Crystal record: TiPtCu2 (P21/m)

The starting structure is a calculated one from the Alexandria database (agm003625027).

How was it computed?
Our DFT code relaxed the cell in r2SCAN, with our DFT code's soft PAW datasets, plane waves to 500 eV, Gaussian smearing of 0.1 eV. That geometry also served for the hybrid HSE06 (our DFT code). A copy was also relaxed with PBEsol (our DFT code) and the machine-learned potential PET-OMat-S.

Computing times, on virtual CPUs of a shared AMD EPYC server
Method | k-points | One run
r2SCAN (our DFT code) | 8×8×7 | 2.5 min on 1 CPU
r2SCAN (VASP) | 8×8×7 | not given
PBEsol (our DFT code) | 8×8×7 | 91 s on 1 CPU
r2SCAN+SOC (our DFT code) | 8×8×7 | 2.6 min on 6 CPUs
HSE06 (our DFT code) | 8×8×7 | 3.2 min on 8 CPUs
PET-OMat-S | n/a | under 1 s on 1 CPU
PBEsol+DMFT (w2dynamics) | 8×8×6 | not given
One run is the wall time to compute the 8-atom cell from scratch, at fixed geometry with those k-points, plus any analysis of its bands, orbitals and charges, which differs between methods. DMFT's k-points and times are for primitive cells, which can have fewer atoms, and one run covers its bands and all the iterations of its loop.

HSE06 tends to make a metal's bands too wide and its moments too large, so a GGA is often nearer to measurement. The density of states is a broadened average over interpolated bands, and can be 20% or more from the value at the Fermi level itself.

Where are the atoms?
The crystal is monoclinic (P21/m). Its primitive cell in fractional coordinates:
a, b, c = 4.636, 4.46, 5.26 Å; α, β, γ = 90°, 90.52°, 90°
Ti 0.1548 0.75 0.2289
Ti 0.8452 0.25 0.7711
Cu 0.1725 0.75 0.72
Cu 0.8275 0.25 0.2799
Cu 0.6649 0.75 0.4977
Cu 0.3351 0.25 0.5023
Pt 0.6775 0.75 0.9942
Pt 0.3225 0.25 0.0058

What does the calculation predict?
Property | Method and value
Formation energy (eV/atom) | r2SCAN gives −0.477, PBEsol gives −0.454, PET-OMat-S gives −0.453
Volume per atom (Å³) | r2SCAN gives 13.59, PBEsol gives 13.35, PET-OMat-S gives 13.86
Bulk modulus (GPa) | PBEsol gives 183, PET-OMat-S gives 160
Density of states at E_F (states/eV per atom) | r2SCAN gives 0.60, HSE06 gives 0.45, PBEsol gives 0.64
Shear modulus (GPa) | PBEsol gives 68, PET-OMat-S gives 63
Debye temperature from elasticity (K) | PBEsol gives 341, PET-OMat-S gives 332
Highest phonon at Γ (cm⁻¹) | PBEsol gives 268, PET-OMat-S gives 268

It has no band gap in r2SCAN. It has none in HSE06 either. The force field EAM disagrees on the shear modulus, giving 34 GPa. Dynamical mean-field theory (PBEsol+DMFT in w2dynamics; U = 3.7 eV and J = 0.57 eV on Ti d) describes the paramagnet at 600 K. Such results depend on U and J. The paramagnet is a Fermi liquid. It has a mass enhancement of 1.1 and no large unscreened d moment.

What is known of its stability?
At 0 K, PBEsol finds no imaginary vibration at the zone centre.